Relaxed structures: Nb4AsP3

The amount of Zr in strained Nb4AsP3 was varied, by putting it in place of one Nb atom (site 3 of 4) in cells of 32, 16 and 8 atoms. In each cell the atoms and the lattice normal to the strained plane relaxed.

Nb4AsP3 (Pmm2), under -2% of biaxial strain in the (001) plane ({001} on the underlying tetragonal axes), relaxed in PBEsol (VASP):
{"group": "Pmm2", "cell": {"a": 3.271, "b": 3.29, "c": 11.609}, "sites": [["As", "1c", 0.5, 0, 0.166], ["Nb", "1a", 0, 0, 0.503], ["Nb", "1b", 0, 0.5, 0.2579], ["Nb", "1c", 0.5, 0, 0.7485], ["Nb", "1d", 0.5, 0.5, 0.9941], ["P", "1a", 0, 0, 0.9127], ["P", "1b", 0, 0.5, 0.6665], ["P", "1d", 0.5, 0.5, 0.4208]]}

Nb4AsP3 (Pmm2), under -2% of biaxial strain in the (001) plane ({001} on the underlying tetragonal axes), relaxed in LAK (VASP):
{"group": "Pmm2", "cell": {"a": 3.271, "b": 3.29, "c": 12.138}, "sites": [["As", "1c", 0.5, 0, 0.1648], ["Nb", "1a", 0, 0, 0.504], ["Nb", "1b", 0, 0.5, 0.259], ["Nb", "1c", 0.5, 0, 0.7497], ["Nb", "1d", 0.5, 0.5, 0.9952], ["P", "1a", 0, 0, 0.9117], ["P", "1b", 0, 0.5, 0.6654], ["P", "1d", 0.5, 0.5, 0.4196]]}

Zr substituting for Nb (site 3 of 4) in Nb4AsP3 (Pmm2), under -2% of biaxial strain in the (001) plane ({001} on the underlying tetragonal axes), 6.25% Zr, relaxed in PBEsol (VASP):
{"group": "Fmm2", "cell": {"a": 6.579, "b": 13.083, "c": 23.417}, "sites": [["As", "8b", 0.25, 0.25, 0.2922], ["As", "8d", 0.2462, 0, 0.2904], ["Nb", "4a", 0, 0, 0.3777], ["Nb", "8b", 0.25, 0.25, 0.0015], ["Nb", "8c", 0, 0.1255, 0.7451], ["Nb", "8c", 0, 0.1259, 0.2448], ["Nb", "8c", 0, 0.2487, 0.8787], ["Nb", "8d", 0.2489, 0, 0.5012], ["Nb", "16e", 0.2498, 0.1249, 0.1232], ["P", "4a", 0, 0, 0.1641], ["P", "4a", 0, 0, 0.6644], ["P", "8c", 0, 0.1245, 0.0419], ["P", "8c", 0, 0.1248, 0.5423], ["P", "8c", 0, 0.2497, 0.6641], ["P", "16e", 0.2446, 0.1267, 0.42], ["Zr", "4a", 0, 0, 0.8773]]}

Zr substituting for Nb (site 3 of 4) in Nb4AsP3 (Pmm2), under -2% of biaxial strain in the (001) plane ({001} on the underlying tetragonal axes), 12.5% Zr, relaxed in PBEsol (VASP):
16
Lattice="3.2706 -3.2897 0 3.2706 3.2897 0 3.2706 0 11.8061" pbc="T T T"
As 1.635 0.042 1.996
As 4.906 -0.042 1.996
Nb 3.263 -1.645 3.104
Nb 3.278 1.645 3.104
P 4.906 -1.645 4.985
P 4.906 1.645 4.994
Nb 3.271 0 5.949
Nb 6.541 0 5.949
P 6.541 -1.645 7.849
P 6.542 1.645 7.849
Nb 4.906 -0.001 8.806
Nb 8.177 0.001 8.806
P 3.271 0 10.702
P 6.541 0 10.702
Zr 4.906 -1.645 11.747
Nb 4.906 1.645 11.721

Zr substituting for Nb (site 3 of 4) in Nb4AsP3 (Pmm2), under -2% of biaxial strain in the (001) plane ({001} on the underlying tetragonal axes), 25% Zr, relaxed in PBEsol (VASP):
8
Lattice="-3.2706 0 0 0 -3.2897 0 0 0 11.9951" pbc="T T T"
As -1.635 0 2.074
Nb 0 -1.645 3.209
P -1.635 -1.645 5.091
Nb 0 0 6.052
P 0 -1.645 7.952
Nb -1.635 0 8.912
P 0 0 10.794
Zr -1.635 -1.645 11.927

Zr substituting for Nb (site 3 of 4) in Nb4AsP3 (Pmm2), under -2% of biaxial strain in the (001) plane ({001} on the underlying tetragonal axes), 25% Zr, relaxed in LAK (VASP):
8
Lattice="-3.2706 0 0 0 -3.2897 0 0 0 12.4907" pbc="T T T"
As -1.635 0 2.135
Nb 0 -1.645 3.347
P -1.635 -1.645 5.29
Nb 0 0 6.32
P 0 -1.645 8.276
Nb -1.635 0 9.301
P 0 0 11.243
Zr -1.635 -1.645 12.414
